Crystal record: Na2Li2OS (R3m)

Na2Li2OS was derived from Na2Li2OTe (R3m; itself made from Li2O by substitution) by replacing Te by S.

We optimised the atoms and lattice with plane-wave PBEsol in VASP, keeping the symmetry. We then ran the hybrid HSE06@PBE (GPAW) and r2SCAN (VASP) on the result. For comparison we relaxed it with the machine-learned potential MACE-MPA-0.

Computing times, on virtual CPUs of a shared server
Method | k-points | One run
PBEsol (VASP) | 7×7×7 | not given
r2SCAN (VASP) | 7×7×7 | not given
HSE06@PBE (GPAW) | 4×4×4 | 5.7 min on 2 CPUs
MACE-MPA-0 | n/a | under 1 s on 1 CPU
One run is the wall time to compute the 6-atom cell from scratch, at fixed geometry with those k-points, plus any analysis of its bands, orbitals and charges, which differs between methods.

A machine-learned potential finds that this structure, once disturbed, distorts and gains at least 93 meV per atom. The formation energy's elemental references include the S8 molecule.

Trigonal, R3m (No. 160, hexagonal axes), with a = 4.102 Å, c = 18.883 Å
Li 3a (0, 0, 0.1109), 3a (0, 0, 0.6345)
O 3a (0, 0, 0.0056)
Na 3a (0, 0, 0.3622), 3a (0, 0, 0.8865)
S 3a (0, 0, 0.5004)

Band gap (eV): PBEsol gives 2.25, HSE06@PBE gives 3.35, r2SCAN gives 2.98
Formation energy (eV/atom): PBEsol gives −1.218, MACE-MPA-0 gives −1.227
Volume per atom (Å³): PBEsol gives 15.29, MACE-MPA-0 gives 15.99
Harmonic-mean electron mass (m_e): PBEsol gives 0.375, r2SCAN gives 0.420

In PBEsol the gap is direct; the valence edge is mainly S p.

At 0 K, MACE-MPA-0 finds it unstable against strain.